Relaxed structures: NbN

Hydrostatic pressure was applied to NbN. The atoms and the lattice relaxed at each pressure.

NbN (P-6m2), at 1.5 GPa, relaxed in PBEsol (our DFT code):
{"group": "P-6m2", "cell": {"a": 2.93, "c": 2.853}, "sites": [["N", "1a", 0, 0, 0], ["Nb", "1d", "1/3", "2/3", 0.5]]}

NbN (P-6m2), at 1.5 GPa, relaxed in AM05 (VASP):
{"group": "P-6m2", "cell": {"a": 2.925, "c": 2.848}, "sites": [["N", "1a", 0, 0, 0], ["Nb", "1d", "1/3", "2/3", 0.5]]}

NbN (P-6m2), at 1.5 GPa, relaxed in PBE (SIESTA):
{"group": "P-6m2", "cell": {"a": 2.959, "c": 2.88}, "sites": [["N", "1a", 0, 0, 0], ["Nb", "1d", "1/3", "2/3", 0.5]]}

NbN (P-6m2), at 3 GPa, relaxed in AM05 (VASP):
{"group": "P-6m2", "cell": {"a": 2.92, "c": 2.844}, "sites": [["N", "1a", 0, 0, 0], ["Nb", "1d", "1/3", "2/3", 0.5]]}

NbN (P-6m2), at 4.5 GPa, relaxed in PBEsol (our DFT code):
{"group": "P-6m2", "cell": {"a": 2.921, "c": 2.846}, "sites": [["N", "1a", 0, 0, 0], ["Nb", "1d", "1/3", "2/3", 0.5]]}

NbN (P-6m2), at 4.5 GPa, relaxed in AM05 (VASP):
{"group": "P-6m2", "cell": {"a": 2.916, "c": 2.841}, "sites": [["N", "1a", 0, 0, 0], ["Nb", "1d", "1/3", "2/3", 0.5]]}

NbN (P-6m2), at 4.5 GPa, relaxed in r2SCAN (our DFT code):
{"group": "P-6m2", "cell": {"a": 2.939, "c": 2.866}, "sites": [["N", "1a", 0, 0, 0], ["Nb", "1d", "1/3", "2/3", 0.5]]}

NbN (P-6m2), at 4.5 GPa, relaxed in PBE (SIESTA):
{"group": "P-6m2", "cell": {"a": 2.949, "c": 2.872}, "sites": [["N", "1a", 0, 0, 0], ["Nb", "1d", "1/3", "2/3", 0.5]]}
